Crystal record: PdNiTe4 (P2/m)

The starting structure is that of NiTe2 (P-3m1), with half of the Ni replaced by Pd in one ordered arrangement.

Structure relaxed by PBE+D3(BJ) in the program VASP.

Computing times, on virtual CPUs of a shared server
Method | k-points | One run
PBE+D3(BJ) (VASP) | 7×10×6 | 2.6 min on 4 CPUs
MS2 (VASP) | 7×10×6 | 14 min on 4 CPUs
One run is the wall time to compute the 6-atom cell from scratch, at fixed geometry with those k-points, plus any analysis of its bands, orbitals and charges, which differs between methods.

The density of states is a broadened average over interpolated bands, and can be 20% or more from the value at the Fermi level itself. The properties listed below are for a state with no moment on Ni. The k-mesh alone can make changes of about 3% in the density of states, so its trend here is hardly resolved.

{"space_group": "P2/m (No. 10)", "abc_angstrom": [5.074, 3.929, 6.867], "angles": [90, 90.34, 90], "sites": [["Ni", "1f", 0, 0.5, 0.5], ["Pd", "1a", 0, 0, 0], ["Te", "2n", 0.7304, 0.5, 0.1799], ["Te", "2m", 0.259, 0, 0.3445]]}

Method | Formation energy (eV/atom) | Volume per atom (Å³) | Density of states at E_F (states/eV per atom)
PBE+D3(BJ) | −0.303 | 22.82 | 0.49

It has no band gap in PBE+D3(BJ), and the states at the Fermi level are mainly Te p and Ni d.